SrCaW2O6 (P4/mmm)

SrCaW2O6 was built from SrCaMo2O6 (P4/mmm; itself made from SrMoO3 by substitution) by replacing Mo by W.

VASP relaxed the cell in PBEsol, with PBE PAW potentials (O, Ca_sv, Sr_sv, W_sv), a 520 eV cutoff, Gaussian smearing of 0.1 eV. A copy was also relaxed with the machine-learned potential MACE-MPA-0.

Computing times, on virtual CPUs of a shared server
Method | k-points | One run
PBEsol (VASP) | 8×8×4 | 3.3 min on 1 CPU
r2SCAN (VASP) | 8×8×4 | 98 s on 6 CPUs
HSE06 (VASP) | 5×5×2 | 9.5 min on 8 CPUs
MACE-MPA-0 | n/a | under 1 s on 1 CPU
One run is the wall time to compute the 10-atom cell from scratch, at fixed geometry with those k-points, plus any analysis of its bands, orbitals and charges, which differs between methods.

A machine-learned potential finds that this structure, once disturbed, distorts and gains at least 95 meV per atom. The density of states is a broadened average over interpolated bands, and can be 20% or more from the value at the Fermi level itself.

Tetragonal, P4/mmm (No. 123), with a = 3.954 Å, c = 7.904 Å
O 1a (0, 0, 0), 4i (0, 1/2, 0.254), 1b (0, 0, 1/2)
Ca 1d (1/2, 1/2, 1/2)
Sr 1c (1/2, 1/2, 0)
W 2g (0, 0, 0.252)

Formation energy (eV/atom): PBEsol gives −2.435
Volume per atom (Å³): PBEsol gives 12.35, MACE-MPA-0 gives 13.49
Bulk modulus (GPa): MACE-MPA-0 gives 160
Density of states at E_F (states/eV per atom): PBEsol gives 0.31

It has no band gap in PBEsol, and the states at the Fermi level are mainly W d. With 11×11×5 k-points in place of 8×8×4, PBEsol gives a density of states at E_F of 0.34 states/eV per atom.

At 0 K, MACE-MPA-0 finds it unstable, with imaginary vibration at the zone centre (down to 159i cm⁻¹).